Relaxed structures: TeO3

Hydrostatic pressure was applied to TeO3. The atoms and the lattice relaxed at each pressure.

TeO3 (R-3c), at 2 GPa, relaxed in LDA (GPAW):
{"group": "R-3c", "cell": {"a": 4.824, "c": 12.946}, "sites": [["O", "18e", 0, 0.3539, 0.25], ["Te", "6b", 0, 0, 0]]}

TeO3 (R-3c), at 4 GPa, relaxed in LDA (GPAW):
{"group": "R-3c", "cell": {"a": 4.786, "c": 12.936}, "sites": [["O", "18e", 0, 0.3499, 0.75], ["Te", "6b", 0, 0, 0]]}

TeO3 (R-3c), at 6 GPa, relaxed in r2SCAN (VASP):
{"group": "R-3c", "cell": {"a": 4.821, "c": 13.022}, "sites": [["O", "18e", 0, 0.3523, 0.75], ["Te", "6b", 0, 0, 0]]}

TeO3 (R-3c), at 6 GPa, relaxed in PBEsol (VASP):
{"group": "R-3c", "cell": {"a": 4.833, "c": 13.099}, "sites": [["O", "18e", 0, 0.3452, 0.75], ["Te", "6b", 0, 0, 0]]}

TeO3 (R-3c), at 6 GPa, relaxed in LDA (GPAW):
{"group": "R-3c", "cell": {"a": 4.751, "c": 12.924}, "sites": [["O", "18e", 0, 0.3463, 0.25], ["Te", "6b", 0, 0, 0]]}
